Sr2ScCrO5 (Ima2)

The starting structure is that of Sr2ScGaO5 (Ima2), with Ga replaced by Cr.

Method
VASP relaxed the atoms and the lattice in PBE+U, with PBE PAW potentials (O, Sc_sv, Cr_pv, Sr_sv), a 520 eV cutoff, Gaussian smearing of 0.05 eV, U = 3.7 eV on Cr d and 4×4×4 k-points along the computed cell's own vectors. r2SCAN was run once at that geometry, with no U, from the same starting spins. Its potential for Cr has the 3p shell in the core. The spins are collinear and spin–orbit coupling is left out, so no moment has an orbital part. An atom's moment is the part within a sphere round it, so the atoms' moments needn't add up to the cell's. In a test, such moments on V to Ni lay typically 0.2 to 0.4 μB from measured ordered moments. In a test, a search of spin orders like the one below ended with antiparallel spins for three in four known antiferromagnets, and with parallel ones for seven in eight ferromagnets.

Computing times, on virtual CPUs of a shared Intel Xeon server
Method | k-points | Work | Runs | Total CPU time
PBE+U (VASP) | 4×4×4 | 1 cell of 18 atoms, relaxed | 5 | 4.2 h
r2SCAN (VASP) | 4×4×4 | 1 cell of 18 atoms, fixed geometry | 1 | 97 min
A total includes any relaxation, mostly from another method's geometry, and further runs for band edges, spin states, other properties or references, whose cells and meshes can differ.

The PBE+U formation energy is against the pure elements, each relaxed by the same method but with no U on Cr. It includes the fitted corrections of Wang et al. (2021) that the Materials Project uses: −0.687 eV for each O and −1.999 eV for each Cr. In a test on known compounds, such values lay typically 0.05 eV per atom from measured enthalpies, and over 0.18 in one case of ten. It doesn't show whether the crystal is stable against other compounds.

Structure
The crystal is orthorhombic, Ima2 (No. 46), with a = 15.848 Å, b = 5.896 Å, c = 5.747 Å. These and the sites are of the conventional cell, and the computed one has 18 atoms.

Element | Site | Position | Spin moment in PBE+U (μB) | Spin moment in r2SCAN (μB)
O | 8c | 0.0100, 0.2522, 0.2532 | 0.00 | 0.00
O | 8c | 0.6394, 0.0516, 0.0147 | 0.00 | 0.03
O | 4b | 1/4, 0.3574, 0.1327 | −0.02 | 0.00
Sc | 4a | 0, 0, 0.0053 | 0.02 | 0.02
Cr | 4b | 1/4, 0.4300, 0.4646 | 2.87 | 2.78
Sr | 8c | 0.1086, 0.5169, 0.0030 | 0.00 | 0.00

Results
Property | Method and value
Net spin moment of the 18-atom cell | PBE+U gives 6.00 μB, r2SCAN gives 6.00 μB
Formation energy | PBE+U gives −3.070 eV/atom
Volume | PBE+U gives 14.92 Å³ per atom

In PBE+U the state given has parallel spins, and a gap at the computed k-points. Its spins started with sizes of 4 μB on Cr. The crystal was first relaxed from a start with parallel spins, and one other pattern of signs was then tried at that geometry. The first state is the one given. The other had antiparallel spins that cancel, and lay 10 meV per atom of Cr above it. An order that wasn't tried may lie lower. The relaxation kept the symmetry of the atoms and their starting spins. Any distortions of under 0.02 Å were then averaged out.